Crystal record: Fe3Co (P4/nmm)

The starting structure is a calculated one from the Alexandria database (agm003264604).

Method
Our DFT code relaxed the cell in r2SCAN, with our DFT code's soft PAW datasets, plane waves to 500 eV, Gaussian smearing of 0.1 eV. That geometry also served for the hybrid HSE06 (our DFT code). A copy was also relaxed with PBEsol (our DFT code).

Computing times, on virtual CPUs of a shared AMD EPYC server
Method | k-points | One run
r2SCAN (our DFT code) | 13×13×3 | 1.9 min on 1 CPU
r2SCAN (VASP) | 13×13×3 | not given
PBEsol (our DFT code) | 13×13×3 | 62 s on 1 CPU
r2SCAN (our DFT code, second run) | 13×13×3 | 53 s on 1 CPU
HSE06 (our DFT code) | 12×12×3 | 45 s on 16 CPUs
PBEsol+DMFT (w2dynamics) | 12×12×4 | not given
One run is the wall time to compute the 8-atom cell from scratch, at fixed geometry with those k-points, plus any analysis of its bands, orbitals and charges, which differs between methods. DMFT's k-points and times are for primitive cells, which can have fewer atoms, and one run covers its bands and all the iterations of its loop.

r2SCAN tends to overstate a metal's moments. HSE06 tends to make a metal's bands too wide and its moments too large, so a GGA is often nearer to measurement. Bulk Fe3Co was computed with parallel spins. At its relaxed geometry under PBEsol, the lower of two antiparallel starts ends about 65 meV per magnetic atom higher, and no other order was tried.

Structure
The crystal is tetragonal (P4/nmm). Its primitive cell in POSCAR format:
Fe3Co
1.0
2.833 0 0
0 2.833 0
0 0 11.4937
Fe Co
6 2
Direct
0.5 0 0.0623
0 0.5 0.9377
0.5 0 0.5653
0 0.5 0.4347
0.5 0 0.8097
0 0.5 0.1903
0.5 0 0.3134
0 0.5 0.6866

Properties
Property | Method and value
Formation energy (eV/atom) | r2SCAN gives −0.139, PBEsol gives −0.012
Spin moment per atom (μB) | r2SCAN gives 2.49, HSE06 gives 2.60, PBEsol gives 2.29
Volume per atom (Å³) | r2SCAN gives 11.53, PBEsol gives 11.03
Bulk modulus (GPa) | PBEsol gives 204

It has no band gap in r2SCAN, and the states at the Fermi level are mainly Fe d. It has none in HSE06 either. The machine-learned potential SevenNet-l3i5 disagrees on the bulk modulus, giving 333 GPa. Dynamical mean-field theory (PBEsol+DMFT in w2dynamics; U = 7.3 eV and J = 0.88 eV on Co d; U = 6.6 eV and J = 0.82 eV on Fe d) describes the paramagnet at 600 K. Such results depend on U and J. The paramagnet is a bad metal, in which d electrons of Fe scatter too strongly to form quasiparticles, so it has no mass enhancement. It has unscreened d moments of up to 2.2 μB.

Experiment
The measured saturation moment per atom is 2.45 μB (quoted by Ležaić et al., 2018; on samples of about this composition whose sites are disordered; it includes the orbital moment), while r2SCAN gives 2.49 μB.

Stability
At 0 K, PBEsol finds no imaginary vibration at the zone centre.